Relaxed structures: Co2GaGe2

One point defect at a time was put into Co2GaGe2: Co vacancy; Ga interstitial. The perfect cell has 30 atoms. Its lattice was held, and the atoms relaxed.

Co2GaGe2 (P-3m1), relaxed in PBEsol:
{"group": "P-3m1", "cell": {"a": 4.043, "c": 4.716}, "sites": [["Co", "2d", "1/3", "2/3", 0.1515], ["Ga", "1a", 0, 0, 0], ["Ge", "2d", "1/3", "2/3", 0.6513]]}

A neutral Co vacancy in Co2GaGe2 (P-3m1), 30-atom cell, relaxed in r2SCAN:
{"group": "P31m", "cell": {"a": 7.021, "c": 9.436}, "sites": [["Co", "1a", 0, 0, 0.4226], ["Co", "2b", "1/3", "2/3", 0.4232], ["Co", "2b", "1/3", "2/3", 0.9251], ["Co", "3c", 0, 0.6663, 0.5779], ["Co", "3c", 0, 0.6705, 0.0732], ["Ga", "3c", 0, 0.327, 0.0046], ["Ga", "3c", 0, 0.3326, 0.4989], ["Ge", "1a", 0, 0, 0.1633], ["Ge", "1a", 0, 0, 0.6798], ["Ge", "2b", "1/3", "2/3", 0.1751], ["Ge", "2b", "1/3", "2/3", 0.6728], ["Ge", "3c", 0, 0.6587, 0.8259], ["Ge", "3c", 0, 0.6709, 0.3254]]}

A neutral Co vacancy in Co2GaGe2 (P-3m1), 30-atom cell, relaxed in PBEsol:
{"group": "P31m", "cell": {"a": 7.003, "c": 9.432}, "sites": [["Co", "1a", 0, 0, 0.4229], ["Co", "2b", "1/3", "2/3", 0.4238], ["Co", "2b", "1/3", "2/3", 0.9252], ["Co", "3c", 0, 0.6667, 0.5777], ["Co", "3c", 0, 0.6689, 0.0732], ["Ga", "3c", 0, 0.3258, 0.0036], ["Ga", "3c", 0, 0.3327, 0.4992], ["Ge", "1a", 0, 0, 0.1635], ["Ge", "1a", 0, 0, 0.6803], ["Ge", "2b", "1/3", "2/3", 0.1752], ["Ge", "2b", "1/3", "2/3", 0.673], ["Ge", "3c", 0, 0.6593, 0.8259], ["Ge", "3c", 0, 0.6708, 0.3253]]}

A neutral Ga interstitial in Co2GaGe2 (P-3m1), 30-atom cell, relaxed in r2SCAN:
{"group": "P-31m", "cell": {"a": 7.021, "c": 9.436}, "sites": [["Co", "6k", 0, 0.319, 0.3319], ["Co", "6k", 0, 0.3344, 0.8289], ["Ga", "1b", 0, 0, 0.5], ["Ga", "2e", 0, 0, 0.2204], ["Ga", "4h", "1/3", "2/3", 0.2441], ["Ge", "6k", 0, 0.3367, 0.0771], ["Ge", "6k", 0, 0.3548, 0.5828]]}

A neutral Ga interstitial in Co2GaGe2 (P-3m1), 30-atom cell, relaxed in PBEsol:
{"group": "P-31m", "cell": {"a": 7.003, "c": 9.432}, "sites": [["Co", "6k", 0, 0.3199, 0.3305], ["Co", "6k", 0, 0.3342, 0.8286], ["Ga", "1b", 0, 0, 0.5], ["Ga", "2e", 0, 0, 0.2197], ["Ga", "4h", "1/3", "2/3", 0.2446], ["Ge", "6k", 0, 0.3368, 0.0766], ["Ge", "6k", 0, 0.3545, 0.5824]]}
